Relaxed structures: TiSnPtS6

Shear strain was applied to TiSnPtS6 between [1-100] and [11-20]. The strain is the decrease of the right angle between them, in hundredths of a radian. Only the atoms relaxed in the strained cells.

TiSnPtS6 (P3m1), relaxed in HSE06+D3(BJ) (our DFT code):
{"group": "P3m1", "cell": {"a": 3.504, "c": 16.269}, "sites": [["Pt", "1a", 0, 0, 0.672], ["S", "1b", "1/3", "2/3", 0.0736], ["S", "1b", "1/3", "2/3", 0.429], ["S", "1b", "1/3", "2/3", 0.7469], ["S", "1c", "2/3", "1/3", 0.2453], ["S", "1c", "2/3", "1/3", 0.597], ["S", "1c", "2/3", "1/3", 0.9083], ["Sn", "1a", 0, 0, 0.3371], ["Ti", "1a", 0, 0, 0.9909]]}

TiSnPtS6 (P3m1), relaxed in optB88-vdW (CP2K) (doubtful: the cells may differ in a second way, such as a distortion that only some of them made, so their differences needn't come from the stated change):
{"group": "P3m1", "cell": {"a": 3.596, "c": 16.776}, "sites": [["Pt", "1a", 0, 0, 0.6715], ["S", "1b", "1/3", "2/3", 0.0724], ["S", "1b", "1/3", "2/3", 0.4284], ["S", "1b", "1/3", "2/3", 0.746], ["S", "1c", "2/3", "1/3", 0.2448], ["S", "1c", "2/3", "1/3", 0.597], ["S", "1c", "2/3", "1/3", 0.9115], ["Sn", "1a", 0, 0, 0.3365], ["Ti", "1a", 0, 0, 0.992]]}

TiSnPtS6 (P3m1), +1.8% shear strain between [1-100] and [11-20], relaxed in r2SCAN+D3(BJ) (our DFT code):
9
Lattice="-3.0518 1.7436 0 -0.0319 -3.5424 0 0 0 16.9004" pbc="T T T"
S -1.039 -1.764 1.202
S -2.046 -0.03 4.181
Sn -0.001 -0.008 5.682
S -1.039 -1.784 7.185
S -2.045 -0.031 10.134
Pt -3.052 1.742 11.365
S -1.038 -1.771 12.593
S -2.046 -0.011 15.406
Ti -3.081 -1.794 16.754

TiSnPtS6 (P3m1), +1.8% shear strain between [1-100] and [11-20], relaxed in HSE06+D3(BJ) (our DFT code):
9
Lattice="-3.0193 1.725 0 -0.0315 -3.5046 0 0 0 16.2756" pbc="T T T"
S -1.027 -1.746 1.195
S -2.025 -0.031 3.993
Sn -0.002 -0.008 5.488
S -1.029 -1.765 6.983
S -2.023 -0.032 9.717
Pt -3.019 1.723 10.937
S -1.027 -1.751 12.156
S -2.022 -0.011 14.781
Ti -3.05 -1.772 16.126

TiSnPtS6 (P3m1), +3.6% shear strain between [1-100] and [11-20], relaxed in r2SCAN+D3(BJ) (our DFT code):
9
Lattice="-3.0359 1.716 0 -0.0638 -3.5424 0 0 0 16.9004" pbc="T T T"
S -1.056 -1.76 1.201
S -2.044 -0.057 4.181
Sn -3.035 1.704 5.682
S -1.054 -1.794 7.186
S -2.042 -0.064 10.134
Pt -3.033 1.711 11.365
S -1.051 -1.772 12.594
S -2.045 -0.023 15.404
Ti -0.074 -3.536 16.754

TiSnPtS6 (P3m1), +3.6% shear strain between [1-100] and [11-20], relaxed in rVV10 (our DFT code) (doubtful: the cells may differ in a second way, such as a distortion that only some of them made, so their differences needn't come from the stated change):
9
Lattice="-3.0912 1.7472 0 -0.0649 -3.6069 0 0 0 16.7421" pbc="T T T"
S -1.068 -1.793 1.212
S -2.075 -0.056 4.113
Sn -3.084 1.735 5.645
S -1.067 -1.828 7.181
S -2.073 -0.049 9.989
Pt -3.147 -1.85 11.241
S -1.065 -1.792 12.492
S -2.071 -0.004 15.236
Ti -0.067 -0.053 16.603

TiSnPtS6 (P3m1), +3.6% shear strain between [1-100] and [11-20], relaxed in HSE06+D3(BJ) (our DFT code):
9
Lattice="-3.0036 1.6977 0 -0.0631 -3.5046 0 0 0 16.2756" pbc="T T T"
S -1.045 -1.739 1.196
S -2.024 -0.064 3.994
Sn -0.001 -0.019 5.488
S -1.044 -1.781 6.983
S -2.022 -0.063 9.716
Pt -3.002 1.695 10.937
S -1.042 -1.75 12.156
S -2.023 -0.021 14.782
Ti -0.063 -3.485 16.127

TiSnPtS6 (P3m1), +3.6% shear strain between [1-100] and [11-20], relaxed in optB88-vdW (CP2K) (doubtful: the cells may differ in a second way, such as a distortion that only some of them made, so their differences needn't come from the stated change):
9
Lattice="-3.0816 1.7418 0 -0.0647 -3.5957 0 0 0 16.7722" pbc="T T T"
S -1.065 -1.787 1.214
S -2.069 -0.055 4.108
Sn -3.075 1.73 5.647
S -1.064 -1.821 7.188
S -2.069 -0.052 10.012
Pt -3.14 -1.848 11.262
S -1.064 -1.789 12.511
S -2.066 -0.01 15.28
Ti -0.054 -0.041 16.639

TiSnPtS6 (P3m1), +5.4% shear strain between [1-100] and [11-20], relaxed in r2SCAN+D3(BJ) (our DFT code):
9
Lattice="-3.02 1.6884 0 -0.0956 -3.5424 0 0 0 16.9004" pbc="T T T"
S -1.069 -1.751 1.2
S -2.048 -0.089 4.181
Sn -0.004 -0.022 5.683
S -1.075 -1.809 7.187
S -2.035 -0.093 10.134
Pt -3.105 -1.858 11.366
S -1.06 -1.77 12.595
S -2.039 -0.03 15.402
Ti -0.028 0.005 16.754

TiSnPtS6 (P3m1), +5.4% shear strain between [1-100] and [11-20], relaxed in rVV10 (our DFT code) (doubtful: the cells may differ in a second way, such as a distortion that only some of them made, so their differences needn't come from the stated change):
9
Lattice="-3.075 1.7191 0 -0.0974 -3.6069 0 0 0 16.7421" pbc="T T T"
S -1.087 -1.79 1.21
S -2.072 -0.089 4.114
Sn -3.066 1.696 5.647
S -1.081 -1.844 7.183
S -2.069 -0.077 9.988
Pt -3.16 -1.877 11.24
S -1.078 -1.789 12.492
S -2.07 -0.009 15.231
Ti -0.083 -0.054 16.605

TiSnPtS6 (P3m1), +5.4% shear strain between [1-100] and [11-20], relaxed in HSE06+D3(BJ) (our DFT code):
9
Lattice="-2.9878 1.6704 0 -0.0946 -3.5046 0 0 0 16.2756" pbc="T T T"
S -1.06 -1.73 1.195
S -2.024 -0.096 3.993
Sn -0.001 -0.029 5.488
S -1.061 -1.795 6.983
S -2.021 -0.096 9.717
Pt -2.986 1.664 10.938
S -1.058 -1.751 12.158
S -2.022 -0.033 14.781
Ti -0.096 -3.47 16.125

TiSnPtS6 (P3m1), +5.4% shear strain between [1-100] and [11-20], relaxed in optB88-vdW (CP2K) (doubtful: the cells may differ in a second way, such as a distortion that only some of them made, so their differences needn't come from the stated change):
9
Lattice="-3.0655 1.7138 0 -0.0971 -3.5957 0 0 0 16.7722" pbc="T T T"
S -1.083 -1.785 1.212
S -2.064 -0.085 4.11
Sn -3.054 1.694 5.649
S -1.076 -1.836 7.191
S -2.067 -0.081 10.011
Pt -3.154 -1.875 11.262
S -1.078 -1.787 12.512
S -2.066 -0.018 15.275
Ti -0.073 -0.04 16.639
